Relaxed structures: Zr3MnO

A uniaxial stress strained Zr3MnO along [110]. Positive strain is tensile. Indices refer to the conventional cell of the ordered crystal (Pm-3m). The atoms and the rest of the lattice relaxed, so that the only stress is the imposed one.

Zr3MnO (Pm-3m), spin-polarized, relaxed in BEEF-vdW (VASP):
{"group": "Pm-3m", "cell": {"a": 4.455}, "sites": [["Mn", "1a", 0, 0, 0], ["O", "1b", 0.5, 0.5, 0.5], ["Zr", "3c", 0, 0.5, 0.5]]}

Zr3MnO (Pm-3m), spin-polarized, relaxed in r2SCAN+rVV10 (our DFT code):
{"group": "Pm-3m", "cell": {"a": 4.436}, "sites": [["Mn", "1a", 0, 0, 0], ["O", "1b", 0.5, 0.5, 0.5], ["Zr", "3c", 0, 0.5, 0.5]]}

Zr3MnO (Pm-3m), -1% uniaxial strain along [110], spin-polarized, relaxed in r2SCAN (our DFT code):
{"group": "Cmmm", "cell": {"a": 6.228, "b": 6.31, "c": 4.464}, "sites": [["Mn", "2a", 0, 0, 0], ["O", "2c", 0, 0.5, 0.5], ["Zr", "2b", 0, 0.5, 0], ["Zr", "4f", 0.25, 0.25, 0.5]]}

Zr3MnO (Pm-3m), -1% uniaxial strain along [110], spin-polarized, relaxed in PBEsol (our DFT code):
{"group": "Cmmm", "cell": {"a": 6.131, "b": 6.218, "c": 4.391}, "sites": [["Mn", "2a", 0, 0, 0], ["O", "2c", 0, 0.5, 0.5], ["Zr", "2b", 0, 0.5, 0], ["Zr", "4f", 0.25, 0.25, 0.5]]}

Zr3MnO (Pm-3m), -1% uniaxial strain along [110], spin-polarized, relaxed in PBEsol+U (VASP) (doubtful):
{"group": "Cmmm", "cell": {"a": 6.205, "b": 6.289, "c": 4.445}, "sites": [["Mn", "2a", 0, 0, 0], ["O", "2c", 0, 0.5, 0.5], ["Zr", "2b", 0, 0.5, 0], ["Zr", "4f", 0.25, 0.25, 0.5]]}

Zr3MnO (Pm-3m), -1% uniaxial strain along [110], spin-polarized, relaxed in r2SCAN+rVV10 (our DFT code):
{"group": "Cmmm", "cell": {"a": 6.21, "b": 6.293, "c": 4.45}, "sites": [["Mn", "2a", 0, 0, 0], ["O", "2c", 0, 0.5, 0.5], ["Zr", "2b", 0, 0.5, 0], ["Zr", "4f", 0.25, 0.25, 0.5]]}

Zr3MnO (Pm-3m), -1% uniaxial strain along [110], spin-polarized, relaxed in HSE06 (our DFT code):
{"group": "Cmmm", "cell": {"a": 6.233, "b": 6.312, "c": 4.466}, "sites": [["Mn", "2a", 0, 0, 0], ["O", "2c", 0, 0.5, 0.5], ["Zr", "2b", 0, 0.5, 0], ["Zr", "4f", 0.25, 0.25, 0.5]]}

Zr3MnO (Pm-3m), -2% uniaxial strain along [110], spin-polarized, relaxed in r2SCAN (our DFT code):
{"group": "Cmmm", "cell": {"a": 6.165, "b": 6.33, "c": 4.48}, "sites": [["Mn", "2a", 0, 0, 0], ["O", "2c", 0, 0.5, 0.5], ["Zr", "2b", 0, 0.5, 0], ["Zr", "4f", 0.25, 0.25, 0.5]]}

Zr3MnO (Pm-3m), -2% uniaxial strain along [110], spin-polarized, relaxed in PBEsol (our DFT code):
{"group": "Cmmm", "cell": {"a": 6.069, "b": 6.244, "c": 4.402}, "sites": [["Mn", "2a", 0, 0, 0], ["O", "2c", 0, 0.5, 0.5], ["Zr", "2b", 0, 0.5, 0], ["Zr", "4f", 0.25, 0.25, 0.5]]}

Zr3MnO (Pm-3m), -2% uniaxial strain along [110], spin-polarized, relaxed in PBEsol+U (VASP) (doubtful):
{"group": "Cmmm", "cell": {"a": 6.142, "b": 6.312, "c": 4.459}, "sites": [["Mn", "2a", 0, 0, 0], ["O", "2c", 0, 0.5, 0.5], ["Zr", "2b", 0, 0.5, 0], ["Zr", "4f", 0.25, 0.25, 0.5]]}

Zr3MnO (Pm-3m), -2% uniaxial strain along [110], spin-polarized, relaxed in r2SCAN+rVV10 (our DFT code):
{"group": "Cmmm", "cell": {"a": 6.148, "b": 6.313, "c": 4.466}, "sites": [["Mn", "2a", 0, 0, 0], ["O", "2c", 0, 0.5, 0.5], ["Zr", "2b", 0, 0.5, 0], ["Zr", "4f", 0.25, 0.25, 0.5]]}

Zr3MnO (Pm-3m), -2% uniaxial strain along [110], spin-polarized, relaxed in HSE06 (our DFT code):
{"group": "Cmmm", "cell": {"a": 6.17, "b": 6.334, "c": 4.478}, "sites": [["Mn", "2a", 0, 0, 0], ["O", "2c", 0, 0.5, 0.5], ["Zr", "2b", 0, 0.5, 0], ["Zr", "4f", 0.25, 0.25, 0.5]]}

Zr3MnO (Pm-3m), -3% uniaxial strain along [110], spin-polarized, relaxed in r2SCAN (our DFT code):
{"group": "Cmmm", "cell": {"a": 6.102, "b": 6.352, "c": 4.495}, "sites": [["Mn", "2a", 0, 0, 0], ["O", "2c", 0, 0.5, 0.5], ["Zr", "2b", 0, 0.5, 0], ["Zr", "4f", 0.25, 0.25, 0.5]]}

Zr3MnO (Pm-3m), -3% uniaxial strain along [110], spin-polarized, relaxed in PBEsol (our DFT code):
{"group": "Cmmm", "cell": {"a": 6.008, "b": 6.273, "c": 4.414}, "sites": [["Mn", "2a", 0, 0, 0], ["O", "2c", 0, 0.5, 0.5], ["Zr", "2b", 0, 0.5, 0], ["Zr", "4f", 0.25, 0.25, 0.5]]}

Zr3MnO (Pm-3m), -3% uniaxial strain along [110], spin-polarized, relaxed in PBEsol+U (VASP) (doubtful):
{"group": "Cmmm", "cell": {"a": 6.079, "b": 6.337, "c": 4.472}, "sites": [["Mn", "2a", 0, 0, 0], ["O", "2c", 0, 0.5, 0.5], ["Zr", "2b", 0, 0.5, 0], ["Zr", "4f", 0.25, 0.25, 0.5]]}

Zr3MnO (Pm-3m), -3% uniaxial strain along [110], spin-polarized, relaxed in BEEF-vdW (VASP):
{"group": "Cmmm", "cell": {"a": 6.111, "b": 6.368, "c": 4.495}, "sites": [["Mn", "2a", 0, 0, 0], ["O", "2c", 0, 0.5, 0.5], ["Zr", "2b", 0, 0.5, 0], ["Zr", "4f", 0.25, 0.25, 0.5]]}

Zr3MnO (Pm-3m), -3% uniaxial strain along [110], spin-polarized, relaxed in r2SCAN+rVV10 (our DFT code):
{"group": "Cmmm", "cell": {"a": 6.085, "b": 6.335, "c": 4.48}, "sites": [["Mn", "2a", 0, 0, 0], ["O", "2c", 0, 0.5, 0.5], ["Zr", "2b", 0, 0.5, 0], ["Zr", "4f", 0.25, 0.25, 0.5]]}

Zr3MnO (Pm-3m), -3% uniaxial strain along [110], spin-polarized, relaxed in HSE06 (our DFT code):
{"group": "Cmmm", "cell": {"a": 6.107, "b": 6.351, "c": 4.497}, "sites": [["Mn", "2a", 0, 0, 0], ["O", "2c", 0, 0.5, 0.5], ["Zr", "2b", 0, 0.5, 0], ["Zr", "4f", 0.25, 0.25, 0.5]]}

Zr3MnO (Pm-3m), -3% uniaxial strain along [110], other dimensions held, spin-polarized, relaxed in r2SCAN (our DFT code):
{"group": "Cmmm", "cell": {"a": 6.102, "b": 6.291, "c": 4.449}, "sites": [["Mn", "2a", 0, 0, 0], ["O", "2c", 0, 0.5, 0.5], ["Zr", "2b", 0, 0.5, 0], ["Zr", "4f", 0.25, 0.25, 0.5]]}

Zr3MnO (Pm-3m), -3% uniaxial strain along [110], other dimensions held, spin-polarized, relaxed in PBEsol (our DFT code):
{"group": "Cmmm", "cell": {"a": 6.008, "b": 6.193, "c": 4.379}, "sites": [["Mn", "2a", 0, 0, 0], ["O", "2c", 0, 0.5, 0.5], ["Zr", "2b", 0, 0.5, 0], ["Zr", "4f", 0.25, 0.25, 0.5]]}

Zr3MnO (Pm-3m), -3% uniaxial strain along [110], other dimensions held, spin-polarized, relaxed in PBEsol+U (VASP) (doubtful):
{"group": "Cmmm", "cell": {"a": 6.079, "b": 6.268, "c": 4.432}, "sites": [["Mn", "2a", 0, 0, 0], ["O", "2c", 0, 0.5, 0.5], ["Zr", "2b", 0, 0.5, 0], ["Zr", "4f", 0.25, 0.25, 0.5]]}

Zr3MnO (Pm-3m), -3% uniaxial strain along [110], other dimensions held, spin-polarized, relaxed in r2SCAN+rVV10 (our DFT code):
{"group": "Cmmm", "cell": {"a": 6.085, "b": 6.273, "c": 4.436}, "sites": [["Mn", "2a", 0, 0, 0], ["O", "2c", 0, 0.5, 0.5], ["Zr", "2b", 0, 0.5, 0], ["Zr", "4f", 0.25, 0.25, 0.5]]}

Zr3MnO (Pm-3m), -3% uniaxial strain along [110], other dimensions held, spin-polarized, relaxed in HSE06 (our DFT code):
{"group": "Cmmm", "cell": {"a": 6.107, "b": 6.296, "c": 4.452}, "sites": [["Mn", "2a", 0, 0, 0], ["O", "2c", 0, 0.5, 0.5], ["Zr", "2b", 0, 0.5, 0], ["Zr", "4f", 0.25, 0.25, 0.5]]}
